Relaxed structures: Fe3PtNi8

Biaxial strain was applied to Fe3PtNi8 in the (100) plane. Positive strain is tensile. The atoms and the rest of the lattice relaxed, so that the only stress is the imposed one.

Fe3PtNi8 (Pmmm), -3% biaxial strain in the (100) plane, spin-polarized, relaxed in PBEsol (VASP):
{"group": "Pmmm", "cell": {"a": 3.436, "b": 3.66, "c": 10.265}, "sites": [["Fe", "1c", 0, 0, 0.5], ["Fe", "2q", 0, 0, 0.1786], ["Ni", "1e", 0, 0.5, 0], ["Ni", "1h", 0.5, 0.5, 0.5], ["Ni", "2r", 0, 0.5, 0.3381], ["Ni", "2s", 0.5, 0, 0.3386], ["Ni", "2t", 0.5, 0.5, 0.1744], ["Pt", "1b", 0.5, 0, 0]]}

Fe3PtNi8 (Pmmm), -1.5% biaxial strain in the (100) plane, spin-polarized, relaxed in PBEsol (VASP):
{"group": "Pmmm", "cell": {"a": 3.489, "b": 3.601, "c": 10.424}, "sites": [["Fe", "1c", 0, 0, 0.5], ["Fe", "2q", 0, 0, 0.1777], ["Ni", "1e", 0, 0.5, 0], ["Ni", "1h", 0.5, 0.5, 0.5], ["Ni", "2r", 0, 0.5, 0.3381], ["Ni", "2s", 0.5, 0, 0.3383], ["Ni", "2t", 0.5, 0.5, 0.1748], ["Pt", "1b", 0.5, 0, 0]]}

Fe3PtNi8 (Pmmm), +1.5% biaxial strain in the (100) plane, spin-polarized, relaxed in PBEsol (VASP):
{"group": "Pmmm", "cell": {"a": 3.478, "b": 3.595, "c": 10.741}, "sites": [["Fe", "1c", 0, 0, 0.5], ["Fe", "2q", 0, 0, 0.1758], ["Ni", "1b", 0.5, 0, 0], ["Ni", "1h", 0.5, 0.5, 0.5], ["Ni", "2r", 0, 0.5, 0.3379], ["Ni", "2s", 0.5, 0, 0.3379], ["Ni", "2t", 0.5, 0.5, 0.1755], ["Pt", "1e", 0, 0.5, 0]]}

Fe3PtNi8 (Pmmm), +3% biaxial strain in the (100) plane, spin-polarized, relaxed in PBEsol (VASP):
{"group": "Pmmm", "cell": {"a": 3.412, "b": 3.648, "c": 10.9}, "sites": [["Fe", "1c", 0, 0, 0.5], ["Fe", "2q", 0, 0, 0.1749], ["Ni", "1b", 0.5, 0, 0], ["Ni", "1h", 0.5, 0.5, 0.5], ["Ni", "2r", 0, 0.5, 0.3378], ["Ni", "2s", 0.5, 0, 0.3377], ["Ni", "2t", 0.5, 0.5, 0.176], ["Pt", "1e", 0, 0.5, 0]]}

Fe3PtNi8 (Pmmm), +3% biaxial strain in the (100) plane, other dimensions held, spin-polarized, relaxed in PBEsol (VASP):
{"group": "Pmmm", "cell": {"a": 3.541, "b": 3.648, "c": 10.9}, "sites": [["Fe", "1c", 0, 0, 0.5], ["Fe", "2q", 0, 0, 0.1754], ["Ni", "1b", 0.5, 0, 0], ["Ni", "1h", 0.5, 0.5, 0.5], ["Ni", "2r", 0, 0.5, 0.3376], ["Ni", "2s", 0.5, 0, 0.3377], ["Ni", "2t", 0.5, 0.5, 0.1749], ["Pt", "1e", 0, 0.5, 0]]}
